Relaxed structures: WNi4

In WNi4, one Ni atom in 24 was replaced by Pt or Au. All runs used one cell of 30 atoms, in which the atoms and the lattice relaxed.

WNi4 (C2/m), relaxed in r2SCAN:
{"group": "C2/m", "cell": {"a": 8.034, "b": 3.513, "c": 5.68, "beta": 134.9}, "sites": [["Ni", "4i", 0.0994, 0.5, 0.7982], ["Ni", "4i", 0.199, 0, 0.5997], ["W", "2a", 0, 0, 0]]}

WNi4 (C2/m), relaxed in PBEsol:
{"group": "C2/m", "cell": {"a": 8.011, "b": 3.508, "c": 5.664, "beta": 134.91}, "sites": [["Ni", "4i", 0.0996, 0.5, 0.7983], ["Ni", "4i", 0.1989, 0, 0.5995], ["W", "2a", 0, 0, 0]]}

WNi4 (C2/m), relaxed in HISS:
{"group": "C2/m", "cell": {"a": 8.003, "b": 3.473, "c": 5.66, "beta": 134.96}, "sites": [["Ni", "4i", 0.0991, 0.5, 0.7998], ["Ni", "4i", 0.2006, 0, 0.6015], ["W", "2a", 0, 0, 0]]}

WNi4 (C2/m), relaxed in HSE06:
{"group": "C2/m", "cell": {"a": 8.036, "b": 3.495, "c": 5.684, "beta": 134.96}, "sites": [["Ni", "4i", 0.0993, 0.5, 0.7998], ["Ni", "4i", 0.2004, 0, 0.6011], ["W", "2a", 0, 0, 0]]}

Pt substituting for Ni in WNi4 (C2/m), 1 in 24, relaxed in r2SCAN:
30
Lattice="-2.8434 2.8519 -5.3025 2.8434 -2.8519 -5.3025 -5.7245 -5.7415 0" pbc="T T T"
Ni -5.184 -4.026 -8.808
W -2.848 -2.831 -8.805
Ni -0.579 -1.723 -8.829
Ni -3.431 -4.593 -7.071
Ni -6.875 -3.5 -7.103
Ni -1.146 -3.421 -7.069
Ni -4.544 -2.304 -7.102
Ni 1.119 -2.304 -7.065
Ni -2.279 -1.127 -7.054
W 0.005 -0.011 -7.065
Ni -4.009 -6.315 -5.303
Ni -1.746 -5.115 -5.303
Ni -5.132 -4.051 -5.303
Ni 0.535 -4.008 -5.303
W -2.857 -2.862 -5.303
W 2.79 -2.882 -5.303
Pt -6.273 -1.755 -5.303
Ni -0.573 -1.723 -5.303
Ni -3.939 -0.546 -5.303
Ni -1.706 0.573 -5.303
Ni -2.279 -1.127 -3.551
Ni -3.431 -4.593 -3.534
Ni -6.875 -3.5 -3.502
Ni -1.146 -3.421 -3.537
Ni -4.544 -2.304 -3.503
Ni 1.119 -2.304 -3.54
W 0.005 -0.011 -3.54
Ni -5.184 -4.026 -1.797
W -2.848 -2.831 -1.8
Ni -0.579 -1.723 -1.776

Pt substituting for Ni in WNi4 (C2/m), 1 in 24, relaxed in PBEsol:
30
Lattice="-2.8347 2.8431 -5.2949 2.8347 -2.8431 -5.2949 -5.706 -5.7229 0" pbc="T T T"
Ni -5.164 -4.012 -8.797
W -2.839 -2.824 -8.793
Ni -0.577 -1.717 -8.816
Ni -3.422 -4.578 -7.06
Ni -6.851 -3.487 -7.091
Ni -1.142 -3.412 -7.058
Ni -4.532 -2.295 -7.09
Ni 1.116 -2.295 -7.056
W 0.004 -0.011 -7.055
Ni -2.272 -1.123 -7.044
Ni -3.996 -6.295 -5.295
Ni -1.74 -5.1 -5.295
Ni -5.115 -4.037 -5.295
Ni 0.535 -3.996 -5.295
W -2.849 -2.853 -5.295
W 2.782 -2.873 -5.295
Pt -6.254 -1.749 -5.295
Ni -0.572 -1.718 -5.295
Ni -3.93 -0.545 -5.295
Ni -1.701 0.572 -5.295
Ni -3.422 -4.578 -3.53
Ni -6.851 -3.487 -3.499
Ni -1.142 -3.412 -3.532
Ni -4.532 -2.295 -3.5
Ni 1.116 -2.295 -3.534
Ni -2.272 -1.123 -3.546
W 0.004 -0.011 -3.535
Ni -5.164 -4.012 -1.793
W -2.839 -2.824 -1.797
Ni -0.577 -1.717 -1.773

Pt substituting for Ni in WNi4 (C2/m), 1 in 24, relaxed in HISS:
30
Lattice="-2.8358 2.8369 -5.2418 2.8358 -2.8369 -5.2418 -5.7066 -5.7086 0" pbc="T T T"
Ni -5.171 -4.019 -8.705
W -2.838 -2.815 -8.704
Ni -0.578 -1.705 -8.73
Ni -3.417 -4.557 -6.988
Ni -6.866 -3.476 -7.026
Ni -1.15 -3.399 -6.988
Ni -4.516 -2.292 -7.02
Ni 1.123 -2.293 -6.981
Ni -2.269 -1.127 -6.974
W 0.003 -0.008 -6.984
Ni -4.01 -6.275 -5.242
Ni -1.727 -5.089 -5.242
Ni -5.124 -4.029 -5.242
Ni 0.535 -3.995 -5.242
W 2.778 -2.866 -5.242
W -2.843 -2.85 -5.242
Pt -6.254 -1.738 -5.242
Ni -0.571 -1.703 -5.242
Ni -3.934 -0.546 -5.242
Ni -1.693 0.57 -5.242
Ni -3.417 -4.557 -3.496
Ni -6.866 -3.476 -3.457
Ni -1.15 -3.399 -3.495
Ni -4.516 -2.292 -3.463
Ni 1.123 -2.293 -3.503
Ni -2.269 -1.127 -3.51
W 0.003 -0.008 -3.5
Ni -5.171 -4.019 -1.778
W -2.838 -2.815 -1.78
Ni -0.578 -1.705 -1.753

Pt substituting for Ni in WNi4 (C2/m), 1 in 24, relaxed in HSE06:
30
Lattice="-2.8464 2.8488 -5.2749 2.8464 -2.8488 -5.2749 -5.7291 -5.7339 0" pbc="T T T"
Ni -5.189 -4.034 -8.761
W -2.85 -2.828 -8.759
Ni -0.581 -1.713 -8.785
Ni -6.891 -3.493 -7.069
Ni -4.535 -2.301 -7.064
Ni -3.433 -4.579 -7.032
Ni -1.154 -3.416 -7.032
Ni 1.127 -2.301 -7.026
Ni -2.278 -1.131 -7.017
W 0.003 -0.009 -7.028
Ni -4.024 -6.304 -5.275
Ni -1.736 -5.11 -5.275
Ni -5.142 -4.046 -5.275
Ni 0.538 -4.012 -5.275
W -2.855 -2.862 -5.275
W 2.791 -2.877 -5.275
Pt -6.279 -1.747 -5.275
Ni -0.575 -1.712 -5.275
Ni -3.949 -0.549 -5.275
Ni -1.701 0.574 -5.275
Ni -3.433 -4.579 -3.518
Ni -6.891 -3.493 -3.48
Ni -1.154 -3.416 -3.517
Ni -4.535 -2.301 -3.486
Ni 1.127 -2.301 -3.524
Ni -2.278 -1.131 -3.532
W 0.003 -0.009 -3.522
Ni -5.189 -4.034 -1.789
W -2.85 -2.828 -1.791
Ni -0.581 -1.713 -1.765

Au substituting for Ni in WNi4 (C2/m), 1 in 24, relaxed in r2SCAN:
30
Lattice="-2.8434 2.8545 -5.3129 2.8434 -2.8545 -5.3129 -5.7351 -5.7574 0" pbc="T T T"
Ni -5.196 -4.034 -8.819
W -2.843 -2.811 -8.788
Ni -0.586 -1.725 -8.844
Ni -3.437 -4.601 -7.09
Ni -6.898 -3.521 -7.114
Ni -1.149 -3.422 -7.076
Ni -4.543 -2.304 -7.126
Ni 1.116 -2.309 -7.085
Ni -2.283 -1.128 -7.062
W 0.01 -0.011 -7.078
Ni -4.009 -6.342 -5.313
Ni -1.746 -5.127 -5.313
Ni -5.119 -4.097 -5.313
Ni 0.531 -4.02 -5.313
W -2.867 -2.872 -5.313
W 2.754 -2.904 -5.313
Au -6.275 -1.79 -5.313
Ni -0.572 -1.725 -5.313
Ni -3.957 -0.545 -5.313
Ni -1.702 0.573 -5.313
Ni -1.149 -3.422 -3.55
Ni -2.283 -1.128 -3.564
Ni -3.437 -4.601 -3.536
Ni -6.898 -3.521 -3.511
Ni -4.543 -2.304 -3.499
Ni 1.116 -2.309 -3.541
W 0.01 -0.011 -3.548
Ni -5.196 -4.034 -1.807
W -2.843 -2.811 -1.838
Ni -0.586 -1.725 -1.782

Au substituting for Ni in WNi4 (C2/m), 1 in 24, relaxed in PBEsol:
30
Lattice="-2.8351 2.8459 -5.3043 2.8351 -2.8459 -5.3043 -5.7158 -5.7375 0" pbc="T T T"
Ni -5.176 -4.02 -8.807
W -2.835 -2.804 -8.776
Ni -0.583 -1.719 -8.83
Ni -3.427 -4.586 -7.078
Ni -6.872 -3.507 -7.102
Ni -1.145 -3.413 -7.064
Ni -4.532 -2.295 -7.114
Ni 1.114 -2.3 -7.074
Ni -2.275 -1.124 -7.051
W 0.009 -0.01 -7.067
Ni -3.995 -6.32 -5.304
Ni -1.74 -5.11 -5.304
Ni -5.103 -4.08 -5.304
Ni 0.532 -4.007 -5.304
W -2.859 -2.862 -5.304
W 2.749 -2.894 -5.304
Au -6.256 -1.78 -5.304
Ni -0.571 -1.72 -5.304
Ni -3.945 -0.544 -5.304
Ni -1.697 0.572 -5.304
Ni -2.275 -1.124 -3.558
Ni -3.427 -4.586 -3.531
Ni -6.872 -3.507 -3.507
Ni -1.145 -3.413 -3.545
Ni -4.532 -2.295 -3.495
Ni 1.114 -2.3 -3.535
W 0.009 -0.01 -3.542
Ni -5.176 -4.02 -1.802
W -2.835 -2.804 -1.832
Ni -0.583 -1.719 -1.779

Au substituting for Ni in WNi4 (C2/m), 1 in 24, relaxed in HISS:
30
Lattice="-2.8313 2.8384 -5.2543 2.8313 -2.8384 -5.2543 -5.7173 -5.7314 0" pbc="T T T"
Ni -5.182 -4.032 -8.721
W -2.829 -2.791 -8.683
Ni -0.585 -1.708 -8.747
Ni -3.422 -4.569 -7.008
Ni -6.885 -3.503 -7.04
Ni -1.153 -3.403 -6.996
Ni -4.518 -2.297 -7.047
Ni 1.119 -2.297 -7.007
Ni -2.276 -1.132 -6.984
W 0.009 -0.009 -6.998
Ni -4.012 -6.31 -5.254
Ni -1.726 -5.106 -5.254
Ni -5.113 -4.08 -5.254
Ni 0.531 -4.007 -5.254
W -2.854 -2.866 -5.254
W 2.732 -2.889 -5.254
Au -6.255 -1.781 -5.254
Ni -0.57 -1.705 -5.254
Ni -3.955 -0.552 -5.254
Ni -1.687 0.568 -5.254
Ni -3.422 -4.569 -3.5
Ni -6.885 -3.503 -3.469
Ni -1.153 -3.403 -3.513
Ni -4.518 -2.297 -3.462
Ni 1.119 -2.297 -3.502
Ni -2.276 -1.132 -3.525
W 0.009 -0.009 -3.511
Ni -5.182 -4.032 -1.788
W -2.829 -2.791 -1.826
Ni -0.585 -1.708 -1.762

Au substituting for Ni in WNi4 (C2/m), 1 in 24, relaxed in HSE06:
30
Lattice="-2.8428 2.8512 -5.2865 2.8428 -2.8512 -5.2865 -5.7396 -5.7563 0" pbc="T T T"
Ni -5.201 -4.047 -8.774
Ni -0.588 -1.716 -8.8
W -2.841 -2.806 -8.738
Ni -3.438 -4.59 -7.052
Ni -6.911 -3.519 -7.082
Ni -4.537 -2.306 -7.09
Ni -1.157 -3.42 -7.039
Ni 1.123 -2.306 -7.049
Ni -2.284 -1.136 -7.026
W 0.009 -0.009 -7.041
Ni -4.026 -6.339 -5.287
Ni -1.735 -5.127 -5.287
Ni -5.13 -4.098 -5.287
Ni 0.535 -4.025 -5.287
W -2.866 -2.877 -5.287
W 2.747 -2.901 -5.287
Au -6.28 -1.788 -5.287
Ni -0.573 -1.714 -5.287
Ni -3.969 -0.554 -5.287
Ni -1.695 0.571 -5.287
Ni -3.438 -4.59 -3.522
Ni -6.911 -3.519 -3.491
Ni -1.157 -3.42 -3.534
Ni -4.537 -2.306 -3.483
Ni 1.123 -2.306 -3.524
Ni -2.284 -1.136 -3.547
W 0.009 -0.009 -3.532
Ni -5.201 -4.047 -1.799
W -2.841 -2.806 -1.835
Ni -0.588 -1.716 -1.773
